Computed properties of Sc2InGa3N6 (Amm2)

The starting structure is that of ScN (Fm-3m), with 1/2 of the Sc replaced by Ga and 1/6 of the Sc replaced by In in one ordered arrangement.

The geometry is from PBE (VASP, 520 eV cutoff) under symmetry constraints. Single-point runs followed with LDA (GPAW). Values from the machine-learned potential PET-MAD-S 1.6 follow a separate relaxation.

Computing times, on virtual CPUs of a shared server
Method | k-points | One run
PBE (VASP) | 8×8×8 | not given
LDA (GPAW) | 8×8×8 | 28 min on 2 CPUs
PET-MAD-S 1.6 | n/a | under 1 s on 1 CPU
One run is the wall time to compute the 12-atom cell from scratch, at fixed geometry with those k-points, plus any analysis of its bands, orbitals and charges, which differs between methods.

A machine-learned potential finds that this structure, once disturbed, distorts and gains at least 185 meV per atom. In PBE, the valence edge lies off the points of symmetry and was only roughly located, which at times puts the hole mass 10% or more off.

data_Sc2InGa3N6
_symmetry_space_group_name_H-M 'Amm2'
_symmetry_Int_Tables_number 38
_cell_length_a 4.497
_cell_length_b 4.5
_cell_length_c 13.1
_cell_angle_alpha 90
_cell_angle_beta 90
_cell_angle_gamma 90
loop_
_atom_site_label
_atom_site_fract_x
_atom_site_fract_y
_atom_site_fract_z
N1 0.5 0 0.3272
N2 0 0 0.8261
N3 0.5 0 0.6729
N4 0 0 0.509
N5 0 0 0.1637
N6 0.5 0 0.9972
Sc1 0 0 0.0017
Sc2 0.5 0 0.5047
Ga1 0.5 0 0.1681
Ga2 0.5 0 0.8296
Ga3 0 0 0.6679
In1 0 0 0.332

Band gap (eV): PBE gives 0.59, LDA gives 0.50
Formation energy (eV/atom): PBE gives −0.517, PET-MAD-S 1.6 gives −0.777
Volume per atom (Å³): PBE gives 11.05, PET-MAD-S 1.6 gives 10.65
Harmonic-mean electron mass (m_e): PBE gives 0.129, LDA gives 0.135
Harmonic-mean hole mass (m_e): PBE gives 0.69, LDA gives 0.68

In PBE the gap is indirect; the valence edge is mainly N p; the conduction edge is mainly Ga s and N s.

At 0 K, PET-MAD-S 1.6 finds it unstable, with imaginary vibration at the zone centre (down to 114i cm⁻¹).